Relaxed structures: HgTe

The amount of Mg in HgTe was varied, by putting it in place of one Hg atom in cells of 24 and 12 atoms. In each cell the atoms and the lattice relaxed.

HgTe (P3221), relaxed in r2SCAN+SOC (our DFT code):
{"group": "P3_221", "cell": {"a": 4.664, "c": 10.342}, "sites": [["Hg", "3b", 0, 0.6881, "5/6"], ["Te", "3a", 0, 0.5116, "1/3"]]}

HgTe (P3221), relaxed in r2SCAN-L (VASP):
{"group": "P3_221", "cell": {"a": 4.705, "c": 10.445}, "sites": [["Hg", "3b", 0, 0.6927, "5/6"], ["Te", "3a", 0, 0.5135, "1/3"]]}

HgTe (P3221), relaxed in HSEsol (our DFT code):
{"group": "P3_221", "cell": {"a": 4.534, "c": 10.142}, "sites": [["Hg", "3b", 0, 0.6439, "5/6"], ["Te", "3a", 0, 0.5292, "1/3"]]}

HgTe (P3221), relaxed in PBEsol+D3 (SIESTA):
{"group": "P3_221", "cell": {"a": 4.377, "c": 10.158}, "sites": [["Hg", "3b", 0, 0.6429, "5/6"], ["Te", "3a", 0, 0.5736, "1/3"]]}

Mg substituting for Hg in HgTe (P3221), 8.33% Mg, relaxed in HSE06 (our DFT code):
24
Lattice="4.8523 -7.8802 0.2264 4.8523 7.8802 -0.2264 0 -0.2949 10.411" pbc="T T T"
Hg 4.104 -1.231 0.038
Hg 6.646 2.792 -0.032
Te 2.378 -0.049 1.735
Te 7.286 -0.049 1.735
Te 4.828 3.837 1.652
Te 4.828 -3.935 1.819
Hg 4.104 1.133 3.432
Hg 6.435 5.085 3.406
Hg 6.646 -2.89 3.503
Hg 4.155 -6.833 3.703
Te 5.984 1.874 5.214
Te 8.421 -2.079 5.347
Te 3.501 -2.008 5.353
Te 5.965 -5.989 5.47
Hg 4.086 3.716 6.836
Mg 1.879 -0.197 6.941
Hg 6.368 -0.197 6.941
Hg 4.086 -4.109 7.045
Te 5.965 5.596 8.412
Te 3.501 1.615 8.529
Te 8.421 1.685 8.534
Te 5.984 -2.267 8.667
Hg 4.155 6.44 10.178
Hg 6.435 -5.478 10.475

Mg substituting for Hg in HgTe (P3221), 8.33% Mg, relaxed in PBEsol (our DFT code):
24
Lattice="4.5222 -7.7806 0.0768 4.5222 7.7806 -0.0768 0 -0.0994 10.1895" pbc="T T T"
Hg 6.058 2.548 0.03
Te 4.31 -3.887 1.73
Te 2.051 -0.017 1.698
Te 6.603 -0.017 1.698
Te 4.31 3.854 1.667
Hg 6.058 -2.581 3.366
Hg 3.68 1.394 3.394
Hg 5.924 5.274 3.356
Hg 3.772 -6.498 3.472
Te 3.446 -1.815 5.121
Te 5.734 2.045 5.085
Te 5.724 -5.718 5.184
Te 7.982 -1.85 5.161
Hg 3.885 -3.92 6.836
Mg 1.853 -0.066 6.793
Hg 6.042 -0.066 6.793
Hg 3.885 3.788 6.75
Te 7.982 1.718 8.425
Te 5.724 5.586 8.402
Te 5.734 -2.177 8.501
Te 3.446 1.683 8.465
Hg 3.772 6.365 10.114
Hg 5.924 -5.406 10.229
Hg 3.68 -1.526 10.192

Mg substituting for Hg in HgTe (P3221), 8.33% Mg, relaxed in r2SCAN (our DFT code):
24
Lattice="4.761 -7.8959 0.1777 4.761 7.8959 -0.1777 0 -0.2306 10.4321" pbc="T T T"
Hg 6.502 2.779 -0.012
Te 2.292 -0.038 1.739
Te 7.109 -0.038 1.739
Te 4.69 3.867 1.671
Te 4.69 -3.944 1.807
Hg 6.3 5.146 3.426
Hg 6.502 -2.856 3.49
Hg 3.995 1.191 3.451
Hg 4.071 -6.821 3.668
Te 5.918 1.924 5.216
Te 3.493 -1.973 5.321
Te 8.3 -2.033 5.327
Te 5.903 -5.967 5.43
Hg 3.959 3.764 6.864
Hg 3.959 -4.071 7.045
Mg 1.908 -0.154 6.955
Hg 6.216 -0.154 6.955
Te 5.903 5.659 8.48
Te 3.493 1.665 8.589
Te 8.3 1.725 8.582
Te 5.918 -2.232 8.693
Hg 4.071 6.513 10.241
Hg 6.3 -5.454 10.483
Hg 3.995 -1.498 10.459

Mg substituting for Hg in HgTe (P3221), 8.33% Mg, relaxed in r2SCAN+SOC (our DFT code):
24
Lattice="4.7557 -7.8771 0.181 4.7557 7.8771 -0.181 0 -0.2354 10.3937" pbc="T T T"
Hg 3.984 -1.276 0.03
Hg 6.493 2.763 -0.009
Te 2.285 -0.039 1.732
Te 7.1 -0.039 1.732
Te 4.684 3.854 1.665
Te 4.684 -3.933 1.8
Hg 3.984 1.198 3.434
Hg 6.286 5.139 3.414
Hg 6.493 -2.842 3.474
Hg 4.061 -6.799 3.657
Te 5.906 1.918 5.197
Te 3.488 -1.974 5.299
Te 8.288 -2.031 5.311
Te 5.894 -5.947 5.408
Hg 3.984 3.754 6.843
Mg 1.907 -0.157 6.929
Hg 6.218 -0.157 6.929
Hg 3.984 -4.068 7.015
Te 8.288 1.717 8.547
Te 5.894 5.633 8.45
Te 3.488 1.66 8.559
Te 5.906 -2.232 8.661
Hg 4.061 6.486 10.201
Hg 6.286 -5.453 10.444

Mg substituting for Hg in HgTe (P3221), 8.33% Mg, relaxed in r2SCAN-L (VASP):
24
Lattice="4.7978 -7.9267 0.1777 4.7978 7.9267 -0.1777 0 -0.2305 10.476" pbc="T T T"
Hg 4.032 -1.272 0.028
Hg 6.55 2.799 -0.018
Te 2.301 -0.038 1.746
Te 7.157 -0.038 1.746
Te 4.71 3.893 1.666
Te 4.71 -3.97 1.826
Hg 6.347 5.172 3.436
Hg 6.55 -2.876 3.51
Hg 4.032 1.195 3.464
Hg 4.111 -6.866 3.695
Te 5.977 1.946 5.232
Te 3.52 -1.955 5.344
Te 8.37 -2.031 5.349
Te 5.957 -6.008 5.476
Hg 3.966 3.771 6.89
Mg 1.943 -0.154 6.984
Hg 6.262 -0.154 6.984
Hg 3.966 -4.078 7.078
Te 5.957 5.701 8.492
Te 3.52 1.647 8.624
Te 8.37 1.723 8.619
Te 5.977 -2.253 8.736
Hg 4.111 6.559 10.273
Hg 6.347 -5.479 10.532

Mg substituting for Hg in HgTe (P3221), 8.33% Mg, relaxed in HSEsol (our DFT code):
24
Lattice="4.556 -7.7958 0.0803 4.556 7.7958 -0.0803 0 -0.1061 10.1578" pbc="T T T"
Hg 6.101 2.555 0.028
Te 4.393 -3.894 1.722
Te 2.115 -0.018 1.693
Te 6.696 -0.018 1.693
Te 4.393 3.858 1.664
Hg 6.101 -2.591 3.358
Hg 3.694 1.419 3.376
Hg 5.945 5.306 3.355
Hg 3.788 -6.511 3.469
Te 3.432 -1.869 5.112
Te 8.01 -1.897 5.142
Te 5.74 2.003 5.068
Te 5.732 -5.779 5.169
Hg 3.975 3.796 6.727
Hg 3.975 -3.937 6.817
Mg 1.92 -0.071 6.772
Hg 6.105 -0.071 6.772
Te 3.432 1.727 8.432
Te 8.01 1.755 8.402
Te 5.732 5.638 8.375
Te 5.74 -2.144 8.476
Hg 3.788 6.37 10.075
Hg 5.945 -5.447 10.189
Hg 3.694 -1.561 10.168

Mg substituting for Hg in HgTe (P3221), 16.7% Mg, relaxed in HSE06 (our DFT code) (doubtful):
12
Lattice="2.4221 -3.9313 0.1417 2.4221 3.9313 -0.1417 0 -0.7382 20.9338" pbc="T T T"
Te 2.401 0.097 1.712
Hg 1.705 -2.746 3.592
Te 3.484 -2.029 5.459
Mg 1.831 -0.246 6.978
Te 3.484 1.537 8.497
Hg 1.705 2.254 10.364
Te 2.401 -0.589 12.244
Hg 4.124 0.598 13.934
Te 3.56 -2.508 15.83
Hg 1.53 -0.615 17.445
Te 3.56 1.278 19.06
Hg 4.124 -1.828 20.956

Mg substituting for Hg in HgTe (P3221), 16.7% Mg, relaxed in PBEsol (our DFT code):
12
Lattice="2.2412 -3.8887 0.0923 2.2412 3.8887 -0.0923 0 -0.4821 20.4731" pbc="T T T"
Hg 3.689 -1.224 0.029
Te 2.047 0.189 1.702
Hg 1.509 -2.339 3.433
Te 3.412 -1.789 5.293
Mg 1.583 -0.161 6.824
Te 3.412 1.468 8.356
Hg 1.509 2.018 10.216
Te 2.047 -0.51 11.947
Hg 3.689 0.903 13.62
Te 1.215 1.67 15.31
Hg 1.568 -0.402 17.061
Te 1.215 -2.473 18.812

Mg substituting for Hg in HgTe (P3221), 16.7% Mg, relaxed in r2SCAN (our DFT code):
12
Lattice="2.3819 -3.933 0.1232 2.3819 3.933 -0.1232 0 -0.6384 20.9775" pbc="T T T"
Te 2.314 0.111 1.723
Hg 1.669 -2.706 3.578
Te 3.47 -1.994 5.447
Mg 1.841 -0.213 6.992
Te 3.47 1.568 8.538
Hg 1.669 2.28 10.407
Te 2.314 -0.537 12.262
Hg 4.029 0.679 13.964
Te 3.539 -2.428 15.829
Hg 1.465 -0.532 17.481
Te 3.539 1.364 19.133
Hg 4.029 -1.743 20.999

Mg substituting for Hg in HgTe (P3221), 16.7% Mg, relaxed in r2SCAN+SOC (our DFT code):
12
Lattice="2.3797 -3.9284 0.1252 2.3797 3.9284 -0.1252 0 -0.6507 20.9042" pbc="T T T"
Te 2.314 0.11 1.71
Hg 1.665 -2.698 3.559
Te 3.462 -1.994 5.422
Mg 1.83 -0.217 6.968
Te 3.462 1.56 8.514
Hg 1.665 2.264 10.377
Te 2.314 -0.544 12.226
Hg 4.024 0.677 13.919
Te 3.536 -2.434 15.78
Hg 1.484 -0.542 17.42
Te 3.536 1.349 19.06
Hg 4.024 -1.761 20.921

Mg substituting for Hg in HgTe (P3221), 16.7% Mg, relaxed in r2SCAN-L (VASP):
12
Lattice="2.402 -3.9304 0.1243 2.402 3.9304 -0.1243 0 -0.6401 21.0823" pbc="T T T"
Te 2.318 0.09 1.752
Hg 1.681 -2.737 3.624
Te 3.505 -2.008 5.5
Mg 1.896 -0.213 7.027
Te 3.505 1.581 8.554
Hg 1.681 2.311 10.43
Te 2.318 -0.516 12.303
Hg 4.063 0.683 14.022
Te 3.567 -2.407 15.902
Hg 1.464 -0.533 17.569
Te 3.567 1.34 19.235
Hg 4.063 -1.75 21.115

Mg substituting for Hg in HgTe (P3221), 16.7% Mg, relaxed in HSEsol (our DFT code):
12
Lattice="2.2716 -3.8986 0.0776 2.2716 3.8986 -0.0776 0 -0.4102 20.3877" pbc="T T T"
Te 2.121 0.141 1.682
Hg 1.512 -2.433 3.416
Te 3.408 -1.855 5.23
Mg 1.754 -0.137 6.796
Te 3.408 1.582 8.362
Hg 1.512 2.16 10.176
Te 2.121 -0.414 11.91
Hg 3.718 1.013 13.576
Te 1.189 1.699 15.257
Hg 1.609 -0.342 16.99
Te 1.189 -2.383 18.723
Hg 3.718 -1.697 20.403

Mg substituting for Hg in HgTe (P3221), 16.7% Mg, relaxed in PBEsol+D3 (SIESTA):
12
Lattice="2.1704 -3.7891 0.071 2.1704 3.7891 -0.071 0 -0.3521 20.4533" pbc="T T T"
Hg 3.598 -1.212 0.022
Te 1.874 0.165 1.695
Hg 1.382 -2.187 3.44
Te 3.394 -1.619 5.258
Mg 1.435 -0.117 6.818
Te 3.394 1.384 8.377
Hg 1.382 1.953 10.196
Te 1.874 -0.4 11.941
Hg 3.598 0.977 13.614
Te 1.274 1.85 15.304
Hg 1.567 -0.293 17.044
Te 1.274 -2.437 18.785
